Crystal record: LaLuH4 (P4/nmm)

LaLuH4 was built from LaH2 (Fm-3m) by making a 2 + 2 superlattice of La and Lu (001) planes.

Method
r2SCAN: meta-GGA DFT, gave the structure
PBEsol: plane-wave DFT, relaxed for itself
PET-OMat-S: machine-learned potential, relaxed for itself

Computing times, on virtual CPUs of a shared AMD EPYC server
Method | k-points | One run
r2SCAN | 8×8×3 | 24 s on 1 CPU
PBEsol | 8×8×3 | 15 s on 1 CPU
PET-OMat-S | n/a | 1 s on 1 CPU
One run is the wall time to compute the 12-atom cell from scratch, at fixed geometry with those k-points, plus any analysis of its bands, orbitals and charges, which differs between methods.

The resistivity is only the part that phonons cause in a perfect, ordered crystal, by the Boltzmann equation with harmonic phonons and no thermal expansion. In tests, half of 74 compounds measured 1.1 to 2 times r2SCAN's value, or 1.2 to 2.1 times PBEsol's, in part from their defects. A quarter measured more, carbides often several times as much, and a few about a third less than was computed. The mean over directions is the inverse of the mean conductivity, and is near a polycrystal's value. The density of states is a broadened average over interpolated bands, and can be 20% or more from the value at the Fermi level itself.

Structure
Tetragonal, P4/nmm (No. 129, origin choice 1), with a = 3.710 Å, c = 10.973 Å
H 2a (0, 0, 0), 2b (0, 0, 1/2), 4f (0, 0, 0.2186)
Lu 2c (0, 1/2, 0.1116)
La 2c (1/2, 0, 0.3608)

Properties
Property | r2SCAN | PBEsol | PET-OMat-S
Formation energy (eV/atom) | −0.723 | −0.687 | −0.652
Volume per atom (Å³) | 12.59 | 12.21 | 12.62
Resistivity from phonons at 300 K (mean over directions), in μΩ cm | 22.3 | 17.4 | n/a
Bulk modulus (GPa) | n/a | 79 | 72
Density of states within 0.4 eV of E_F (states/eV per atom) | 0.24 | 0.26 | n/a
Shear modulus (GPa) | n/a | 45 | 41
Debye temperature from elasticity (K) | n/a | 360 | 344

It has no band gap in r2SCAN, and the states at the Fermi level are mainly La d and Lu d.

Stability
At 0 K, r2SCAN finds no imaginary vibration in a supercell of 384 atoms.